Crystal record: CaHg2SnO5 (P3m1)

CaHg2SnO5 was derived from PbHg2SnO5 (P3m1; itself made from Ge2Sb2Te5 by substitution) by replacing Pb by Ge, then replacing Ge by Ca.

The geometry is from r2SCAN+D3(BJ) (VASP, 520 eV cutoff) under symmetry constraints. Single-point runs followed with the hybrid HSEsol (VASP). Values from PBE+D3(BJ) (VASP) follow a separate relaxation.

Computing times, on virtual CPUs of a shared server
Method | k-points | One run
r2SCAN+D3(BJ) (VASP) | 12×12×2 | not given
r2SCAN+D3(BJ) (GPAW) | 12×12×2 | 2.1 min on 8 CPUs
PBE+D3(BJ) (VASP) | 12×12×2 | not given
MS2 (VASP) | 12×12×2 | not given
HSEsol (VASP) | 7×7×1 | not given
One run is the wall time to compute the 9-atom cell from scratch, at fixed geometry with those k-points, plus any analysis of its bands, orbitals and charges, which differs between methods.

The cell's proportions changed by 53% as it relaxed. A machine-learned potential finds that this structure, once disturbed, distorts and gains at least 262 meV per atom. Spin-orbit coupling is left out of the properties listed below, though the crystal holds Hg.

The crystal is trigonal (P3m1). Its primitive cell in JSON:
{"lattice_angstrom": [[3.4325, 0.0, 0.0], [-1.7163, 2.9726, 0.0], [0.0, 0.0, 11.6141]], "species": ["O", "O", "O", "O", "O", "Sn", "Hg", "Hg", "Ca"], "fractional": [[0.0, 0.0, 0.9929], [0.6667, 0.3333, 0.7501], [0.3333, 0.6667, 0.238], [0.3333, 0.6667, 0.6145], [0.6667, 0.3333, 0.4687], [0.0, 0.0, 0.6116], [0.3333, 0.6667, 0.8693], [0.6667, 0.3333, 0.1108], [0.0, 0.0, 0.3442]]}

At 0 K, PBE+D3(BJ) finds a vibration that is very soft or unstable.

Property | Method and value
Band gap (eV) | r2SCAN+D3(BJ) gives 0.00, HSEsol gives 0.29, PBE+D3(BJ) gives 0.00
Formation energy (eV/atom) | r2SCAN+D3(BJ) gives −1.196, PBE+D3(BJ) gives −1.084
Volume per atom (Å³) | r2SCAN+D3(BJ) gives 13.17, PBE+D3(BJ) gives 13.61

It has no band gap in r2SCAN+D3(BJ).